Trigonal CoPt from first principles

CoPt was built from CoNi (P-3m1) by replacing Ni by Pt.

How was it computed?
The geometry is from r2SCAN (VASP, 450 eV cutoff) under symmetry constraints. Single-point runs followed with PBEsol+SOC (VASP). Values from PBEsol (VASP) and the machine-learned potential PET-OMat-S follow a separate relaxation.

Computing times, on virtual CPUs of a shared Intel Xeon server
Method | k-points | One run
r2SCAN (VASP) | 19×19×5 | not given
r2SCAN (GPAW) | 19×19×5 | 4.6 min on 8 CPUs
PBEsol (VASP) | 19×19×5 | not given
PBEsol+SOC (VASP) | 19×19×5 | not given
SCAN (VASP) | 19×19×5 | not given
TASK (VASP) | 19×19×5 | not given
RPA@PBEsol (VASP) | n/a | not given
PET-OMat-S | n/a | under 1 s on 1 CPU
PBEsol+DMFT (w2dynamics) | 24×24×6 | not given
One run is the wall time to compute the 4-atom cell from scratch, at fixed geometry with those k-points, plus any analysis of its bands, orbitals and charges, which differs between methods. The RPA's time for a cell covers about twenty starts of its program, on the primitive cell and several k-meshes, which count as one run. DMFT's k-points and times are for primitive cells, which can have fewer atoms, and one run covers its bands and all the iterations of its loop.

r2SCAN tends to overstate a metal's moments. The Fermi velocity is from interpolated bands, which at times puts it 10 to 20% too low. The density of states is a broadened average over interpolated bands, and can be 20% or more from the value at the Fermi level itself. Bulk CoPt was computed with parallel spins. At its relaxed geometry under PBEsol, the lower of two antiparallel starts ends about 15 meV per magnetic atom higher, and no other order was tried.

Where are the atoms?
The crystal is trigonal, P-3m1 (No. 164), with a = 2.683 Å, c = 8.626 Å. Its sites are Co 2d (1/3, 2/3, 0.108); Pt 2d (2/3, 1/3, 0.354).

What is known of its stability?
At 0 K, PET-OMat-S finds no imaginary vibration in a supercell of 64 atoms. The RPA's numerical error is about 5 meV per atom in a crystal with a clear gap and 15 in one without (40 in a magnetic metal), or at times three times that, so it doesn't resolve smaller differences. Its formation energies count from magnetic elements whose own energies can be 0.1 to 0.2 eV per atom off. In RPA@PBEsol (VASP), at the r2SCAN geometry and so with some strain energy, this crystal's formation energy from the elements is −0.087 eV/atom.

What does the calculation predict?
Formation energy (eV/atom): r2SCAN gives −0.072, PBEsol gives −0.006, PET-OMat-S gives −0.025
Spin moment per atom (μB): r2SCAN gives 1.15, PBEsol gives 1.04, PBEsol+SOC gives 1.04
Volume per atom (Å³): r2SCAN gives 13.45, PBEsol gives 13.06, PET-OMat-S gives 13.60
Bulk modulus (GPa): PET-OMat-S gives 212
Density of states at E_F (states/eV per atom): r2SCAN gives 0.71, PBEsol gives 0.72, PBEsol+SOC gives 0.78
Mean Fermi velocity (10⁵ m/s): r2SCAN gives 4.8, PBEsol gives 4.8

It has no band gap in r2SCAN, and the states at the Fermi level are mainly Co d and Pt d. Dynamical mean-field theory (PBEsol+DMFT in w2dynamics; U = 7.3 eV and J = 0.88 eV on Co d) describes the paramagnet at 600 K. Such results depend on U and J. The paramagnet is a metal whose quasiparticles are damped, so its mass enhancement is rough. It has a mass enhancement of 2.8 and unscreened d moments of up to 1.3 μB.